Relaxed structures: TiSi

Biaxial strain was applied to TiSi in the (010) plane. Positive strain is tensile. The atoms and the rest of the lattice relaxed, so that the only stress is the imposed one.

TiSi (Cmmm), +1.5% biaxial strain in the (010) plane, relaxed in PBEsol (GPAW):
{"group": "Cmmm", "cell": {"a": 3.689, "b": 4.02, "c": 3.846}, "sites": [["Si", "2d", 0, 0, 0.5], ["Ti", "2b", 0, 0.5, 0]]}

TiSi (Cmmm), +3% biaxial strain in the (010) plane, relaxed in PBEsol (GPAW):
{"group": "Cmmm", "cell": {"a": 3.744, "b": 3.918, "c": 3.903}, "sites": [["Si", "2d", 0, 0, 0.5], ["Ti", "2b", 0, 0.5, 0]]}

TiSi (Cmmm), +4.5% biaxial strain in the (010) plane, relaxed in PBEsol (GPAW):
{"group": "Cmmm", "cell": {"a": 3.798, "b": 3.799, "c": 3.96}, "sites": [["Si", "2d", 0, 0, 0.5], ["Ti", "2b", 0, 0.5, 0]]}

TiSi (Cmmm), +4.5% biaxial strain in the (010) plane, other dimensions held, relaxed in PBEsol (GPAW):
{"group": "Cmmm", "cell": {"a": 3.798, "b": 4.11, "c": 3.96}, "sites": [["Si", "2d", 0, 0, 0.5], ["Ti", "2b", 0, 0.5, 0]]}
